Relaxed structures: InAl2Sb3

Hydrostatic pressure was applied to InAl2Sb3. The atoms and the lattice relaxed at each pressure.

InAl2Sb3 (P3m1), at 1.5 GPa, relaxed in PBEsol (VASP):
{"group": "P3m1", "cell": {"a": 4.402, "c": 10.783}, "sites": [["Al", "1b", "1/3", "2/3", 0.6626], ["Al", "1c", "2/3", "1/3", 0.339], ["In", "1a", 0, 0, 0.998], ["Sb", "1a", 0, 0, 0.7394], ["Sb", "1b", "1/3", "2/3", 0.4165], ["Sb", "1c", "2/3", "1/3", 0.0946]]}

InAl2Sb3 (P3m1), at 3 GPa, relaxed in PBEsol (VASP):
{"group": "P3m1", "cell": {"a": 4.365, "c": 10.693}, "sites": [["Al", "1b", "1/3", "2/3", 0.6627], ["Al", "1c", "2/3", "1/3", 0.3393], ["In", "1a", 0, 0, 0.9976], ["Sb", "1a", 0, 0, 0.7392], ["Sb", "1b", "1/3", "2/3", 0.4164], ["Sb", "1c", "2/3", "1/3", 0.0948]]}

InAl2Sb3 (P3m1), at 4.5 GPa, relaxed in PBEsol (VASP):
{"group": "P3m1", "cell": {"a": 4.332, "c": 10.613}, "sites": [["Al", "1b", "1/3", "2/3", 0.6627], ["Al", "1c", "2/3", "1/3", 0.3396], ["In", "1a", 0, 0, 0.9973], ["Sb", "1a", 0, 0, 0.7389], ["Sb", "1b", "1/3", "2/3", 0.4164], ["Sb", "1c", "2/3", "1/3", 0.0951]]}

InAl2Sb3 (P3m1), at 4.5 GPa, relaxed in r2SCAN (VASP):
{"group": "P3m1", "cell": {"a": 4.348, "c": 10.667}, "sites": [["Al", "1b", "1/3", "2/3", 0.6624], ["Al", "1c", "2/3", "1/3", 0.3395], ["In", "1a", 0, 0, 0.9973], ["Sb", "1a", 0, 0, 0.7387], ["Sb", "1b", "1/3", "2/3", 0.4166], ["Sb", "1c", "2/3", "1/3", 0.0955]]}

InAl2Sb3 (P3m1), at 4.5 GPa, relaxed in LDA (CP2K):
{"group": "P3m1", "cell": {"a": 4.292, "c": 10.523}, "sites": [["Al", "1b", "1/3", "2/3", 0.6625], ["Al", "1c", "2/3", "1/3", 0.3397], ["In", "1a", 0, 0, 0.9971], ["Sb", "1a", 0, 0, 0.7384], ["Sb", "1b", "1/3", "2/3", 0.4166], ["Sb", "1c", "2/3", "1/3", 0.0957]]}
